Relaxed structures: Lu2Ti2O7

In Lu2Ti2O7, one Ti atom in 8 was replaced by Ga or W. All runs used one cell of 44 atoms, in which the atoms and the lattice relaxed.

Lu2Ti2O7 (Fd-3m), relaxed in r2SCAN:
{"group": "Fd-3m", "origin": 2, "cell": {"a": 9.999}, "sites": [["Lu", "16d", 0, 0, 0.5], ["O", "8b", 0.125, 0.125, 0.625], ["O", "48f", 0.0821, 0.375, 0.375], ["Ti", "16c", 0, 0, 0]]}

Lu2Ti2O7 (Fd-3m), relaxed in r2SCAN+rVV10:
{"group": "Fd-3m", "origin": 2, "cell": {"a": 9.974}, "sites": [["Lu", "16d", 0, 0, 0.5], ["O", "8b", 0.125, 0.125, 0.625], ["O", "48f", 0.0824, 0.375, 0.375], ["Ti", "16c", 0, 0, 0]]}

Lu2Ti2O7 (Fd-3m), relaxed in HSE06:
{"group": "Fd-3m", "origin": 2, "cell": {"a": 9.994}, "sites": [["Lu", "16c", 0, 0, 0], ["O", "8a", 0.125, 0.125, 0.125], ["O", "48f", 0.081, 0.375, 0.875], ["Ti", "16d", 0, 0, 0.5]]}

Ga substituting for Ti in Lu2Ti2O7 (Fd-3m), 1 in 8, spin-polarized, relaxed in r2SCAN:
{"group": "P2/m", "cell": {"a": 7.058, "b": 7.08, "c": 9.99, "beta": 90.32}, "sites": [["Ga", "1g", 0.5, 0, 0.5], ["Lu", "1a", 0, 0, 0], ["Lu", "1d", 0.5, 0, 0], ["Lu", "1f", 0, 0.5, 0.5], ["Lu", "1h", 0.5, 0.5, 0.5], ["Lu", "4o", 0.2509, 0.2481, 0.7482], ["O", "2m", 0.2487, 0, 0.5856], ["O", "2m", 0.2494, 0, 0.8757], ["O", "2m", 0.2513, 0, 0.1688], ["O", "2n", 0.2492, 0.5, 0.6254], ["O", "2n", 0.2494, 0.5, 0.3327], ["O", "2n", 0.2501, 0.5, 0.9185], ["O", "4o", 0.0439, 0.2925, 0.1249], ["O", "4o", 0.0449, 0.2076, 0.3756], ["O", "4o", 0.4581, 0.2923, 0.1247], ["O", "4o", 0.4607, 0.2106, 0.3744], ["Ti", "1b", 0, 0.5, 0], ["Ti", "1c", 0, 0, 0.5], ["Ti", "1e", 0.5, 0.5, 0], ["Ti", "4o", 0.254, 0.2485, 0.2521]]}

Ga substituting for Ti in Lu2Ti2O7 (Fd-3m), 1 in 8, spin-polarized, relaxed in PBEsol:
{"group": "P2/m", "cell": {"a": 7.033, "b": 7.057, "c": 9.957, "beta": 90.33}, "sites": [["Ga", "1g", 0.5, 0, 0.5], ["Lu", "1a", 0, 0, 0], ["Lu", "1d", 0.5, 0, 0], ["Lu", "1f", 0, 0.5, 0.5], ["Lu", "1h", 0.5, 0.5, 0.5], ["Lu", "4o", 0.2503, 0.2479, 0.748], ["O", "2m", 0.2483, 0, 0.5867], ["O", "2m", 0.2493, 0, 0.8757], ["O", "2m", 0.2513, 0, 0.1681], ["O", "2n", 0.249, 0.5, 0.3331], ["O", "2n", 0.249, 0.5, 0.6255], ["O", "2n", 0.2499, 0.5, 0.9178], ["O", "4o", 0.0436, 0.2921, 0.1249], ["O", "4o", 0.0446, 0.2079, 0.3756], ["O", "4o", 0.4585, 0.2918, 0.1245], ["O", "4o", 0.4619, 0.212, 0.3742], ["Ti", "1b", 0, 0.5, 0], ["Ti", "1c", 0, 0, 0.5], ["Ti", "1e", 0.5, 0.5, 0], ["Ti", "4o", 0.2541, 0.2487, 0.2523]]}

Ga substituting for Ti in Lu2Ti2O7 (Fd-3m), 1 in 8, spin-polarized, relaxed in r2SCAN+rVV10:
{"group": "P2/m", "cell": {"a": 7.039, "b": 7.061, "c": 9.964, "beta": 90.31}, "sites": [["Ga", "1g", 0.5, 0, 0.5], ["Lu", "1a", 0, 0, 0], ["Lu", "1d", 0.5, 0, 0], ["Lu", "1f", 0, 0.5, 0.5], ["Lu", "1h", 0.5, 0.5, 0.5], ["Lu", "4o", 0.25, 0.2484, 0.7486], ["O", "2m", 0.2488, 0, 0.5857], ["O", "2m", 0.2494, 0, 0.8756], ["O", "2m", 0.2513, 0, 0.1685], ["O", "2n", 0.2492, 0.5, 0.6254], ["O", "2n", 0.2495, 0.5, 0.333], ["O", "2n", 0.25, 0.5, 0.9181], ["O", "4o", 0.0434, 0.2922, 0.125], ["O", "4o", 0.0444, 0.208, 0.3755], ["O", "4o", 0.4582, 0.2921, 0.1246], ["O", "4o", 0.461, 0.2107, 0.3746], ["Ti", "1b", 0, 0.5, 0], ["Ti", "1c", 0, 0, 0.5], ["Ti", "1e", 0.5, 0.5, 0], ["Ti", "4o", 0.2543, 0.2484, 0.252]]}

W substituting for Ti in Lu2Ti2O7 (Fd-3m), 1 in 8, spin-polarized, relaxed in r2SCAN:
{"group": "P2/m", "cell": {"a": 7.083, "b": 7.087, "c": 10.026, "beta": 90.27}, "sites": [["Lu", "1a", 0, 0, 0], ["Lu", "1d", 0.5, 0, 0], ["Lu", "1f", 0, 0.5, 0.5], ["Lu", "1h", 0.5, 0.5, 0.5], ["Lu", "4o", 0.2478, 0.2524, 0.7531], ["O", "2m", 0.2466, 0, 0.5897], ["O", "2m", 0.2488, 0, 0.8764], ["O", "2m", 0.2515, 0, 0.1689], ["O", "2n", 0.2485, 0.5, 0.6256], ["O", "2n", 0.2489, 0.5, 0.918], ["O", "2n", 0.2524, 0.5, 0.332], ["O", "4o", 0.0432, 0.2928, 0.1247], ["O", "4o", 0.0479, 0.2078, 0.3759], ["O", "4o", 0.458, 0.2928, 0.1247], ["O", "4o", 0.4664, 0.2125, 0.3731], ["Ti", "1b", 0, 0.5, 0], ["Ti", "1c", 0, 0, 0.5], ["Ti", "1e", 0.5, 0.5, 0], ["Ti", "4o", 0.249, 0.2503, 0.2494], ["W", "1g", 0.5, 0, 0.5]]}

W substituting for Ti in Lu2Ti2O7 (Fd-3m), 1 in 8, spin-polarized, relaxed in PBEsol (doubtful):
{"group": "P2/m", "cell": {"a": 7.055, "b": 7.062, "c": 9.985, "beta": 90.1}, "sites": [["Lu", "1a", 0, 0, 0], ["Lu", "1d", 0.5, 0, 0], ["Lu", "1f", 0, 0.5, 0.5], ["Lu", "1h", 0.5, 0.5, 0.5], ["Lu", "4o", 0.2468, 0.2546, 0.7551], ["O", "2m", 0.2493, 0, 0.8755], ["O", "2m", 0.2504, 0, 0.5875], ["O", "2m", 0.2504, 0, 0.1664], ["O", "2n", 0.2492, 0.5, 0.9161], ["O", "2n", 0.2494, 0.5, 0.6257], ["O", "2n", 0.2514, 0.5, 0.3338], ["O", "4o", 0.0412, 0.2915, 0.1247], ["O", "4o", 0.0417, 0.2086, 0.375], ["O", "4o", 0.4585, 0.292, 0.1254], ["O", "4o", 0.4641, 0.2124, 0.3751], ["Ti", "1b", 0, 0.5, 0], ["Ti", "1c", 0, 0, 0.5], ["Ti", "1e", 0.5, 0.5, 0], ["Ti", "4o", 0.2473, 0.2498, 0.2493], ["W", "1g", 0.5, 0, 0.5]]}

W substituting for Ti in Lu2Ti2O7 (Fd-3m), 1 in 8, spin-polarized, relaxed in r2SCAN+rVV10:
{"group": "P2/m", "cell": {"a": 7.064, "b": 7.069, "c": 10.001, "beta": 90.31}, "sites": [["Lu", "1a", 0, 0, 0], ["Lu", "1d", 0.5, 0, 0], ["Lu", "1f", 0, 0.5, 0.5], ["Lu", "1h", 0.5, 0.5, 0.5], ["Lu", "4o", 0.2472, 0.2522, 0.7529], ["O", "2m", 0.2463, 0, 0.5904], ["O", "2m", 0.2487, 0, 0.8764], ["O", "2m", 0.2517, 0, 0.1687], ["O", "2n", 0.2485, 0.5, 0.6255], ["O", "2n", 0.2489, 0.5, 0.9178], ["O", "2n", 0.2524, 0.5, 0.3323], ["O", "4o", 0.0431, 0.2925, 0.1248], ["O", "4o", 0.0478, 0.208, 0.376], ["O", "4o", 0.4581, 0.2925, 0.1247], ["O", "4o", 0.4671, 0.213, 0.373], ["Ti", "1b", 0, 0.5, 0], ["Ti", "1c", 0, 0, 0.5], ["Ti", "1e", 0.5, 0.5, 0], ["Ti", "4o", 0.2494, 0.2503, 0.2494], ["W", "1g", 0.5, 0, 0.5]]}

W substituting for Ti in Lu2Ti2O7 (Fd-3m), 1 in 8, spin-polarized, relaxed in HSE06:
{"group": "P2/m", "cell": {"a": 7.082, "b": 7.079, "c": 10.033, "beta": 90.37}, "sites": [["Lu", "1a", 0, 0, 0], ["Lu", "1d", 0.5, 0, 0], ["Lu", "1f", 0, 0.5, 0.5], ["Lu", "1h", 0.5, 0.5, 0.5], ["Lu", "4o", 0.2498, 0.2508, 0.752], ["O", "2m", 0.2428, 0, 0.5929], ["O", "2m", 0.2486, 0, 0.8773], ["O", "2m", 0.2521, 0, 0.1709], ["O", "2n", 0.2478, 0.5, 0.6255], ["O", "2n", 0.2487, 0.5, 0.9201], ["O", "2n", 0.253, 0.5, 0.3302], ["O", "4o", 0.0455, 0.2942, 0.1249], ["O", "4o", 0.0538, 0.2063, 0.3774], ["O", "4o", 0.4569, 0.2939, 0.1243], ["O", "4o", 0.4677, 0.2124, 0.3712], ["Ti", "1b", 0, 0.5, 0], ["Ti", "1c", 0, 0, 0.5], ["Ti", "1e", 0.5, 0.5, 0], ["Ti", "4o", 0.2502, 0.2506, 0.2494], ["W", "1g", 0.5, 0, 0.5]]}
